Crystal record: Au3Ag3Ga (P63/m)

The starting structure is a calculated one from the Alexandria database (agm005896896).

Our DFT code relaxed the cell in PBEsol, with our DFT code's soft PAW datasets, plane waves to 420 eV, Gaussian smearing of 0.1 eV. That geometry also served for the hybrid HSE06 (our DFT code). A copy was also relaxed with the machine-learned potential PET-OMat-S.

Computing times, on virtual CPUs of a shared Intel Xeon server
Method | k-points | One run
PBEsol (our DFT code) | 5×5×6 | 2.2 min on 1 CPU
r2SCAN (VASP) | 5×5×6 | not given
MS-B86bl (VASP) | 5×5×6 | not given
HSE06 (our DFT code) | 5×5×6 | 2.5 min on 12 CPUs
PET-OMat-S | n/a | under 1 s on 1 CPU
One run is the wall time to compute the 14-atom cell from scratch, at fixed geometry with those k-points, plus any analysis of its bands, orbitals and charges, which differs between methods.

HSE06 tends to make a metal's bands too wide and its moments too large, so a GGA is often nearer to measurement. The density of states is a broadened average over interpolated bands, and can be 20% or more from the value at the Fermi level itself.

Formation energy (eV/atom): PBEsol gives −0.069, PET-OMat-S gives −0.066
Volume per atom (Å³): PBEsol gives 16.64, PET-OMat-S gives 17.70
Bulk modulus (GPa): PBEsol gives 135, PET-OMat-S gives 100
Density of states within 0.4 eV of E_F (states/eV per atom): PBEsol gives 0.28, HSE06 gives 0.23
Shear modulus (GPa): PBEsol gives 25, PET-OMat-S gives 16
Debye temperature from elasticity (K): PBEsol gives 177, PET-OMat-S gives 145
Highest phonon at Γ (cm⁻¹): PBEsol gives 165, PET-OMat-S gives 149

It has no band gap in PBEsol. It has none in HSE06 either.

At 0 K, PBEsol finds no imaginary vibration at the zone centre.

data_Au3Ag3Ga
_symmetry_space_group_name_H-M 'P63/m'
_symmetry_Int_Tables_number 176
_cell_length_a 7.561
_cell_length_b 7.561
_cell_length_c 4.706
_cell_angle_alpha 90
_cell_angle_beta 90
_cell_angle_gamma 120
loop_
_atom_site_label
_atom_site_fract_x
_atom_site_fract_y
_atom_site_fract_z
Ga1 0.6667 0.3333 0.25
Ag1 0.0995 0.4783 0.25
Au1 0.2482 0.1899 0.25